Tetragonal TaHgCu from first principles

TaHgCu was modelled from TaAgCu (P4/nmm) by replacing Ag by Hg.

How was it computed?
r2SCAN: meta-GGA DFT (VASP), gave the structure
PBEsol: plane-wave DFT (GPAW), relaxed for itself
PET-OMat-S: machine-learned potential, relaxed for itself

Computing times, on virtual CPUs of a shared Intel Xeon server
Method | k-points | One run
r2SCAN (VASP) | 13×13×3 | not given
r2SCAN (GPAW) | 13×13×3 | 62 s on 8 CPUs
PBEsol (GPAW) | 13×13×3 | 98 s on 2 CPUs
revTPSS (VASP) | 13×13×3 | not given
TM (VASP) | 13×13×3 | not given
PET-OMat-S | n/a | under 1 s on 1 CPU
One run is the wall time to compute the 6-atom cell from scratch, at fixed geometry with those k-points, plus any analysis of its bands, orbitals and charges, which differs between methods.

The density of states is a broadened average over interpolated bands, and can be 20% or more from the value at the Fermi level itself.

What does the calculation predict?
Property | r2SCAN | PBEsol | PET-OMat-S
Formation energy (eV/atom) | 0.158 | 0.104 | 0.154
Volume per atom (Å³) | 17.31 | 16.81 | 17.66
Density of states at E_F (states/eV per atom) | 0.56 | 0.57 | n/a

It has no band gap in r2SCAN.

What is known of its stability?
At 0 K, PET-OMat-S finds it unstable against strain. In r2SCAN it is unstable against its elements.

Where are the atoms?
The crystal is tetragonal, P4/nmm (No. 129, origin choice 1), with a = 2.863 Å, c = 12.668 Å. Its sites are Cu 2c (0, 1/2, 0.2370); Hg 2c (1/2, 0, 0.3922); Ta 2c (1/2, 0, 0.0896).